Relaxed structures: YAlGeO5

In YAlGeO5, one Al atom in 4 was replaced by Si, Zn or Sn. All runs used one cell of 32 atoms, in which the atoms and the lattice relaxed.

Si substituting for Al in YAlGeO5 (Pbam), 1 in 4, spin-polarized, relaxed in r2SCAN:
32
Lattice="0 0 5.6223 7.1485 0.0437 0 0.0506 8.4105 0" pbc="T T T"
Y 1.006 2.774 0.007
Y 6.193 5.68 0.007
O 1.124 0.468 0.086
O 6.075 7.986 0.086
Si 0 0 1.381
O 6.395 1.677 1.396
O 2.819 2.439 1.424
Al 3.6 4.227 1.412
O 4.38 6.016 1.424
O 0.804 6.777 1.396
O 3.574 0.022 1.596
O 0.025 4.205 1.578
O 1.076 0.544 2.758
Ge 2.721 1.237 2.787
Ge 6.391 2.985 2.833
O 4.713 3.61 2.807
O 2.486 4.845 2.807
Ge 0.808 5.469 2.833
Ge 4.478 7.218 2.787
O 6.123 7.91 2.758
O 3.574 0.022 3.998
O 0.025 4.205 4.058
Al 0 0 4.233
O 6.365 1.752 4.244
O 2.793 2.422 4.176
Al 3.6 4.227 4.2
O 4.406 6.032 4.176
O 0.834 6.703 4.244
Y 4.566 1.502 5.615
O 4.751 3.77 5.618
O 2.448 4.684 5.618
Y 2.633 6.952 5.615

Si substituting for Al in YAlGeO5 (Pbam), 1 in 4, spin-polarized, relaxed in PBEsol:
32
Lattice="0 0 5.6304 7.1748 0.0208 0 0.0241 8.3812 0" pbc="T T T"
Y 1.001 2.763 0.007
Y 6.198 5.639 0.007
O 1.139 0.457 0.087
O 6.059 7.945 0.087
Si 0 0 1.378
O 6.443 1.672 1.378
O 2.817 2.422 1.408
Al 3.599 4.201 1.406
O 4.382 5.98 1.408
O 0.756 6.73 1.378
O 3.587 0.01 1.589
O 0.012 4.191 1.552
O 1.073 0.536 2.762
Ge 2.729 1.228 2.791
Ge 6.378 2.965 2.837
O 4.695 3.581 2.812
O 2.504 4.821 2.812
Ge 0.821 5.437 2.837
Ge 4.47 7.174 2.791
O 6.126 7.866 2.762
O 3.587 0.01 4.014
O 0.012 4.191 4.086
Al 0 0 4.246
O 2.79 2.406 4.199
Al 3.599 4.201 4.215
O 4.409 5.996 4.199
O 6.41 1.741 4.271
O 0.789 6.661 4.271
Y 4.583 1.483 5.623
O 4.76 3.735 5.626
O 2.439 4.667 5.626
Y 2.616 6.919 5.623

Si substituting for Al in YAlGeO5 (Pbam), 1 in 4, spin-polarized, relaxed in r2SCAN+D3(BJ):
32
Lattice="0 0 5.6088 7.1174 0.0443 0 0.0513 8.3922 0" pbc="T T T"
Y 0.997 2.768 0.007
Y 6.171 5.669 0.007
O 1.124 0.468 0.086
O 6.045 7.969 0.086
Si 0 0 1.378
O 6.365 1.674 1.392
O 2.807 2.435 1.42
Al 3.584 4.218 1.408
O 4.362 6.001 1.42
O 0.804 6.763 1.392
O 3.559 0.022 1.592
O 0.026 4.196 1.573
O 1.071 0.543 2.752
Ge 2.711 1.236 2.78
Ge 6.368 2.976 2.825
O 4.694 3.601 2.8
O 2.475 4.836 2.8
Ge 0.8 5.46 2.825
Ge 4.458 7.2 2.78
O 6.098 7.894 2.752
O 3.559 0.022 3.99
O 0.026 4.196 4.048
Al 0 0 4.225
O 6.337 1.747 4.236
O 2.78 2.419 4.166
Al 3.584 4.218 4.19
O 4.389 6.018 4.166
O 0.831 6.689 4.236
Y 4.541 1.499 5.601
O 4.735 3.762 5.604
O 2.434 4.674 5.604
Y 2.628 6.937 5.601

Zn substituting for Al in YAlGeO5 (Pbam), 1 in 4, spin-polarized, relaxed in r2SCAN:
32
Lattice="0 0 5.6311 7.2416 -0.0419 0 -0.0481 8.4376 0" pbc="T T T"
Y 4.641 1.479 0.008
Y 0.992 2.764 0.017
O 4.77 3.774 0.013
O 2.423 4.622 0.013
Y 6.202 5.631 0.017
Y 2.552 6.917 0.008
Zn 0 0 1.385
O 6.387 1.858 1.411
O 2.865 2.399 1.44
Al 3.597 4.198 1.424
O 4.329 5.997 1.44
O 0.807 6.538 1.411
O 3.621 -0.021 1.616
O -0.024 4.219 1.639
O 1.135 0.647 2.846
Ge 2.787 1.209 2.827
Ge 6.339 2.985 2.824
O 4.716 3.66 2.84
O 2.477 4.736 2.84
Ge 0.855 5.411 2.824
Ge 4.406 7.187 2.827
O 6.059 7.748 2.846
O 3.621 -0.021 4.029
O -0.024 4.219 4.049
Al 0 0 4.147
O 6.441 1.758 4.177
O 2.872 2.395 4.222
Al 3.597 4.198 4.244
O 4.322 6 4.222
O 0.752 6.638 4.177
O 1.177 0.456 5.526
O 6.016 7.94 5.526

Zn substituting for Al in YAlGeO5 (Pbam), 1 in 4, spin-polarized, relaxed in PBEsol:
32
Lattice="0 0 5.6361 7.2435 -0.024 0 -0.0275 8.3973 0" pbc="T T T"
Y 4.642 1.468 0.003
Y 1.01 2.743 0.013
O 4.791 3.758 0.012
O 2.425 4.615 0.012
Y 6.206 5.631 0.013
Y 2.574 6.906 0.003
Zn 0 0 1.385
O 6.405 1.859 1.395
O 2.867 2.398 1.426
Al 3.608 4.187 1.417
O 4.349 5.975 1.426
O 0.811 6.515 1.395
O 3.622 -0.012 1.611
O -0.014 4.199 1.629
Ge 2.786 1.216 2.83
Ge 6.352 2.98 2.832
O 4.72 3.641 2.838
O 2.496 4.732 2.838
Ge 0.864 5.393 2.832
Ge 4.43 7.158 2.83
O 1.122 0.663 2.858
O 6.094 7.71 2.858
O 3.622 -0.012 4.037
O -0.014 4.199 4.058
Al 0 0 4.179
O 6.44 1.763 4.198
O 2.88 2.399 4.237
Al 3.608 4.187 4.249
O 4.336 5.974 4.237
O 0.776 6.61 4.198
O 1.208 0.464 5.53
O 6.008 7.909 5.53

Zn substituting for Al in YAlGeO5 (Pbam), 1 in 4, spin-polarized, relaxed in r2SCAN+D3(BJ):
32
Lattice="0 0 5.6177 7.2148 -0.0416 0 -0.0477 8.4164 0" pbc="T T T"
Y 4.619 1.473 0.008
Y 0.984 2.757 0.018
O 4.757 3.763 0.012
O 2.41 4.612 0.012
Y 6.183 5.618 0.018
Y 2.548 6.902 0.008
Zn 0 0 1.38
O 6.362 1.851 1.407
O 2.852 2.395 1.435
Al 3.584 4.187 1.42
O 4.315 5.98 1.435
O 0.806 6.524 1.407
O 3.607 -0.021 1.611
O -0.024 4.208 1.633
O 1.129 0.647 2.838
Ge 2.778 1.208 2.82
Ge 6.317 2.975 2.817
O 4.698 3.648 2.834
O 2.469 4.726 2.834
Ge 0.85 5.4 2.817
Ge 4.389 7.167 2.82
O 6.038 7.727 2.838
O 3.607 -0.021 4.02
O -0.024 4.208 4.04
Al 0 0 4.139
O 6.417 1.751 4.169
O 2.858 2.391 4.213
Al 3.584 4.187 4.234
O 4.309 5.983 4.213
O 0.75 6.623 4.169
O 1.179 0.456 5.514
O 5.988 7.919 5.514

Sn substituting for Al in YAlGeO5 (Pbam), 1 in 4, relaxed in r2SCAN:
32
Lattice="0 0 5.733 7.2383 -0.0456 0 -0.0525 8.4961 0" pbc="T T T"
O 4.763 3.755 0
O 2.422 4.696 0
O 6.402 1.848 1.443
O 2.802 2.472 1.422
Al 3.593 4.225 1.428
O 4.384 5.979 1.422
O 0.784 6.603 1.443
Sn 0 0 1.455
O 3.619 -0.023 1.611
O -0.026 4.248 1.691
Ge 2.868 1.27 2.873
Ge 6.335 3.01 2.893
O 4.702 3.655 2.876
O 2.484 4.796 2.876
Ge 0.851 5.44 2.893
Ge 4.318 7.18 2.873
O 1.171 0.65 2.963
O 6.015 7.8 2.963
O 3.619 -0.023 4.111
O -0.026 4.248 4.112
Al 0 0 4.3
O 6.448 1.765 4.25
O 2.831 2.48 4.32
Al 3.593 4.225 4.312
O 4.355 5.971 4.32
O 0.738 6.685 4.25
O 1.215 0.478 5.642
O 5.97 7.973 5.642
Y 4.561 1.486 5.696
Y 1.031 2.827 5.709
Y 6.154 5.623 5.709
Y 2.625 6.964 5.696

Sn substituting for Al in YAlGeO5 (Pbam), 1 in 4, relaxed in PBEsol:
32
Lattice="0 0 5.7421 7.245 -0.034 0 -0.0391 8.4709 0" pbc="T T T"
O 4.785 3.755 0
O 2.421 4.682 0
Sn 0 0 1.448
O 6.394 1.855 1.425
O 2.824 2.459 1.409
Al 3.603 4.218 1.426
O 4.382 5.978 1.409
O 0.812 6.582 1.425
O 3.623 -0.017 1.605
O -0.02 4.235 1.685
Ge 2.859 1.269 2.877
Ge 6.345 3.006 2.901
O 4.703 3.65 2.881
O 2.503 4.787 2.881
Ge 0.861 5.431 2.901
Ge 4.347 7.168 2.877
O 1.154 0.673 2.97
O 6.052 7.764 2.97
O 3.623 -0.017 4.126
O -0.02 4.235 4.133
Al 0 0 4.311
O 6.439 1.763 4.275
O 2.852 2.467 4.341
Al 3.603 4.218 4.323
O 4.354 5.97 4.341
O 0.767 6.674 4.275
O 1.229 0.49 5.646
O 5.977 7.947 5.646
Y 4.567 1.488 5.706
Y 1.039 2.821 5.719
Y 6.167 5.616 5.719
Y 2.639 6.949 5.706

Sn substituting for Al in YAlGeO5 (Pbam), 1 in 4, relaxed in r2SCAN+D3(BJ):
32
Lattice="0 0 5.7187 7.201 -0.0488 0 -0.056 8.479 0" pbc="T T T"
O 4.742 3.743 0
O 2.403 4.687 0
O 6.368 1.84 1.438
O 2.781 2.467 1.417
Al 3.572 4.215 1.424
O 4.364 5.963 1.417
O 0.777 6.59 1.438
Sn 0 0 1.45
O 3.6 -0.024 1.606
O -0.028 4.24 1.684
Ge 2.86 1.271 2.866
Ge 6.303 2.998 2.886
O 4.674 3.644 2.869
O 2.471 4.787 2.869
Ge 0.842 5.432 2.886
Ge 4.285 7.159 2.866
O 1.167 0.649 2.955
O 5.978 7.781 2.955
O 3.6 -0.024 4.1
O -0.028 4.24 4.102
O 6.414 1.756 4.241
O 0.731 6.674 4.241
Al 0 0 4.289
O 2.809 2.476 4.31
Al 3.572 4.215 4.302
O 4.336 5.954 4.31
O 1.215 0.476 5.628
O 5.93 7.954 5.628
Y 4.531 1.48 5.682
Y 1.015 2.821 5.695
Y 6.13 5.609 5.695
Y 2.614 6.95 5.682
